Relaxed structures: FeAu8

In FeAu8, every Au atom was replaced by Cu, Pd or Ag. Each began in the structure of FeAu8, and the atoms and the lattice relaxed within its symmetry.

FePd8 (I4/mmm), spin-polarized, relaxed in PBEsol (VASP):
{"group": "I4/mmm", "cell": {"a": 8.186, "c": 3.836}, "sites": [["Fe", "2a", 0, 0, 0], ["Pd", "8h", 0.1632, 0.1632, 0.5], ["Pd", "8i", 0, 0.3297, 0]]}

FePd8 (I4/mmm), held on the lattice of FeAu8, spin-polarized, relaxed in PBEsol (VASP):
{"group": "I4/mmm", "cell": {"a": 8.688, "c": 3.945}, "sites": [["Fe", "2a", 0, 0, 0], ["Pd", "8h", 0.1616, 0.1616, 0.5], ["Pd", "8i", 0, 0.3294, 0]]}
